Crystal record: Ga5AlSb4As2 (C2)

Ga5AlSb4As2 was derived from Ga5AlSb6 (C222; itself made from GaSb by substitution) by replacing 33.3% of the Sb by As in an ordered pattern.

The geometry is from r2SCAN (VASP, 450 eV cutoff) under symmetry constraints. Values from PBE (VASP) and the machine-learned potential MACE-MPA-0+D3(BJ) follow a separate relaxation.

Computing times, on virtual CPUs of a shared server
Method | k-points | One run
r2SCAN (VASP) | 5×5×4 | not given
r2SCAN (GPAW) | 5×5×4 | 24 min on 8 CPUs
PBE (VASP) | 5×5×4 | not given
MACE-MPA-0+D3(BJ) | n/a | under 1 s on 1 CPU
One run is the wall time to compute the 12-atom cell from scratch, at fixed geometry with those k-points, plus any analysis of its bands, orbitals and charges, which differs between methods.

The crystal is monoclinic (C2). Its primitive cell in fractional coordinates:
a, b, c = 9.442, 9.442, 5.983 Å; α, β, γ = 90.03°, 89.97°, 143.01°
Al 0.0216 0.0216 0
Ga 0.6513 0.3259 0.981
Ga 0.3259 0.6513 0.019
Ga 0.4824 0.4824 0.5
Ga 0.173 0.8473 0.5192
Ga 0.8473 0.173 0.4808
Sb 0.4971 0.0017 0.2496
Sb 0.8327 0.6666 0.25
Sb 0.0017 0.4971 0.7504
Sb 0.6666 0.8327 0.75
As 0.1704 0.3301 0.2506
As 0.3301 0.1704 0.7494

Band gap (eV): r2SCAN gives 0.64, PBE gives 0.00
Formation energy (eV/atom): r2SCAN gives −0.303, PBE gives −0.219, MACE-MPA-0+D3(BJ) gives −0.171
Volume per atom (Å³): r2SCAN gives 26.75, PBE gives 27.79, MACE-MPA-0+D3(BJ) gives 26.57
Bulk modulus (GPa): MACE-MPA-0+D3(BJ) gives 57
Harmonic-mean electron mass (m_e): r2SCAN gives 0.043

In r2SCAN the gap is direct; the valence edge is mainly Sb p and As p; the conduction edge is mainly Ga s and Sb s.

At 0 K, MACE-MPA-0+D3(BJ) finds no imaginary vibration in a supercell of 24 atoms. Its r2SCAN energy of mixing from Ga5AlSb6 and Ga5AlAs6 in the C222 structure is +16 meV/atom.